Relaxed structures: CdSO4

In CdSO4, every Cd atom was replaced by Mg, Ca or Hg. Each began in the structure of CdSO4, and the atoms and the lattice relaxed within its symmetry.

CaSO4 (Pmn21), relaxed in r2SCAN (VASP):
{"group": "Pmn2_1", "cell": {"a": 6.902, "b": 4.739, "c": 4.689}, "sites": [["Ca", "2a", 0, 0.1481, 0.9759], ["O", "2a", 0, 0.3561, 0.4191], ["O", "2a", 0, 0.6847, 0.7974], ["O", "4b", 0.1715, 0.8007, 0.3601], ["S", "2a", 0, 0.6598, 0.483]]}

CaSO4 (Pmn21), relaxed in LDA (GPAW):
{"group": "Pmn2_1", "cell": {"a": 6.799, "b": 4.647, "c": 4.592}, "sites": [["Ca", "2a", 0, 0.1466, 0.9733], ["O", "2a", 0, 0.3435, 0.4219], ["O", "2a", 0, 0.6811, 0.8053], ["O", "4b", 0.1742, 0.7989, 0.3559], ["S", "2a", 0, 0.6553, 0.4832]]}

HgSO4 (Pmn21), relaxed in r2SCAN (VASP):
{"group": "Pmn2_1", "cell": {"a": 6.652, "b": 4.787, "c": 4.841}, "sites": [["Hg", "2a", 0, 0.1743, 0.9944], ["O", "2a", 0, 0.3716, 0.4307], ["O", "2a", 0, 0.7136, 0.7852], ["O", "4b", 0.1765, 0.8114, 0.351], ["S", "2a", 0, 0.6753, 0.4833]]}

HgSO4 (Pmn21), relaxed in LDA (GPAW):
{"group": "Pmn2_1", "cell": {"a": 6.559, "b": 4.694, "c": 4.755}, "sites": [["Hg", "2a", 0, 0.1723, 0.9941], ["O", "2a", 0, 0.3609, 0.432], ["O", "2a", 0, 0.711, 0.7919], ["O", "4b", 0.179, 0.8109, 0.3471], ["S", "2a", 0, 0.6721, 0.4834]]}

MgSO4 (Pmn21), held on the lattice of CdSO4, relaxed in r2SCAN (VASP):
{"group": "Pmn2_1", "cell": {"a": 6.596, "b": 4.705, "c": 4.734}, "sites": [["Mg", "2a", 0, 0.0818, 0.0502], ["O", "2a", 0, 0.3879, 0.3825], ["O", "2a", 0, 0.7124, 0.783], ["O", "4b", 0.1808, 0.8364, 0.3531], ["S", "2a", 0, 0.6848, 0.4737]]}

MgSO4 (Pmn21), held on the lattice of CdSO4, relaxed in PBEsol (VASP):
{"group": "Pmn2_1", "cell": {"a": 6.544, "b": 4.726, "c": 4.759}, "sites": [["Mg", "2a", 0, 0.0823, 0.0492], ["O", "2a", 0, 0.389, 0.3816], ["O", "2a", 0, 0.7117, 0.7837], ["O", "4b", 0.1831, 0.839, 0.3535], ["S", "2a", 0, 0.6858, 0.4741]]}

MgSO4 (Pmn21), held on the lattice of CdSO4, relaxed in LDA (GPAW):
{"group": "Pmn2_1", "cell": {"a": 6.457, "b": 4.619, "c": 4.656}, "sites": [["Mg", "2a", 0, 0.0861, 0.0424], ["O", "2a", 0, 0.3775, 0.383], ["O", "2a", 0, 0.7067, 0.7905], ["O", "4b", 0.185, 0.8355, 0.3524], ["S", "2a", 0, 0.681, 0.4748]]}
